Relaxed structures: TlAuNAs

In TlAuNAs at 3 GPa, every Tl atom was replaced by Sc, Sb or Bi. Each began in the structure of TlAuNAs, and the atoms and the lattice relaxed at 3 GPa within its symmetry.

ScAuNAs (R3m), at 3 GPa, relaxed in PBEsol:
{"group": "R3m", "cell": {"a": 3.567, "c": 19.595}, "sites": [["As", "3a", 0, 0, 0.608], ["Au", "3a", 0, 0, 0.477], ["N", "3a", 0, 0, 0.1327], ["Sc", "3a", 0, 0, 0.0324]]}

SbAuNAs (R3m), at 3 GPa, relaxed in PBEsol:
{"group": "R3m", "cell": {"a": 3.845, "c": 18.653}, "sites": [["As", "3a", 0, 0, 0.3871], ["Au", "3a", 0, 0, 0.5223], ["N", "3a", 0, 0, 0.8657], ["Sb", "3a", 0, 0, 0.975]]}

BiAuNAs (R3m), at 3 GPa, relaxed in PBEsol:
{"group": "R3m", "cell": {"a": 3.808, "c": 19.725}, "sites": [["As", "3a", 0, 0, 0.6077], ["Au", "3a", 0, 0, 0.4803], ["Bi", "3a", 0, 0, 0.0236], ["N", "3a", 0, 0, 0.1383]]}
